Relaxed structures: La3ZnN

The outermost plane of La on both faces of a (11-20) film of La3ZnN was replaced by Pr, Nd or Lu. The film has 30 atoms in its cell. They relaxed, at the in-plane lattice that an earlier step gave it.

A (11-20) film of La3ZnN, about 11 Å thick (on the ordered crystal's own axes), relaxed in PBEsol:
30
Lattice="9.9616 0.0031 0 -0.0236 7.0514 0 0 0 23.0807" pbc="T T F"
La 4.924 1.096 6.818
La 0.033 5.957 6.818
La 7.459 3.528 7.736
N 5.001 3.046 7.924
N 9.918 4.011 7.924
La 2.479 3.526 8.11
Zn 2.49 0.001 8.33
Zn 7.471 0.002 8.292
La 9.884 1.564 9.462
La 5.035 5.492 9.462
La 5.152 2.046 10.18
La 9.767 5.01 10.18
La 2.49 0.001 11.408
Zn 2.479 3.526 11.36
N 0 0 11.54
N 4.981 0.002 11.54
La 7.471 0.002 11.673
Zn 7.459 3.528 11.72
La 0.171 2.045 12.901
La 4.786 5.008 12.901
La 4.903 1.562 13.619
La 0.054 5.491 13.619
Zn 2.49 0.001 14.788
Zn 7.471 0.002 14.75
La 7.459 3.528 14.971
N 0.02 3.044 15.157
N 4.937 4.009 15.157
La 2.479 3.526 15.345
La 9.905 1.098 16.262
La 5.014 5.958 16.262

A (11-20) film of La3ZnN, about 11 Å thick (on the ordered crystal's own axes), with Nd for the outermost La, spin-polarized, relaxed in PBEsol:
30
Lattice="9.9616 0.0031 0 -0.0236 7.0514 0 0 0 22.4426" pbc="T T F"
Nd 4.935 1.184 6.544
Nd 0.022 5.869 6.544
La 7.459 3.528 7.412
N 5.007 3.133 7.682
N 9.912 3.923 7.682
La 2.479 3.526 7.823
Zn 2.49 0.001 8.006
Zn 7.471 0.002 7.988
La 9.896 1.546 9.079
La 5.022 5.51 9.079
La 5.153 2.048 9.874
La 9.766 5.008 9.874
La 2.49 0.001 11.091
Zn 2.479 3.526 11.061
N 0 0 11.221
N 4.981 0.002 11.221
La 7.471 0.002 11.351
Zn 7.459 3.528 11.381
La 0.172 2.047 12.569
La 4.785 5.006 12.569
La 4.916 1.544 13.364
La 0.042 5.509 13.364
Zn 7.471 0.002 14.437
Zn 2.49 0.001 14.454
La 7.459 3.528 14.62
N 0.026 3.131 14.761
N 4.931 3.922 14.761
La 2.479 3.526 15.031
Nd 9.916 1.186 15.898
Nd 5.003 5.87 15.898

A (11-20) film of La3ZnN, about 11 Å thick (on the ordered crystal's own axes), with Lu for the outermost La, relaxed in PBEsol:
30
Lattice="9.9616 0.0031 0 -0.0236 7.0514 0 0 0 22.4426" pbc="T T F"
Lu 4.935 1.043 6.766
Lu 0.022 6.01 6.766
La 7.459 3.528 7.308
N 5.031 2.997 7.598
N 9.887 4.059 7.598
La 2.479 3.526 7.688
Zn 7.471 0.002 7.935
Zn 2.49 0.001 7.968
La 9.894 1.564 9.147
La 5.025 5.492 9.147
La 5.156 2.06 9.861
La 9.763 4.996 9.861
Zn 2.479 3.526 10.99
La 2.49 0.001 11.084
N 0 0 11.221
N 4.981 0.002 11.221
La 7.471 0.002 11.359
Zn 7.459 3.528 11.452
La 0.175 2.058 12.581
La 4.782 4.995 12.581
La 4.913 1.563 13.296
La 0.044 5.49 13.296
Zn 2.49 0.001 14.507
Zn 7.471 0.002 14.475
N 0.051 2.995 14.845
La 7.459 3.528 14.755
N 4.907 4.058 14.845
La 2.479 3.526 15.135
Lu 9.916 1.045 15.676
Lu 5.003 6.011 15.676
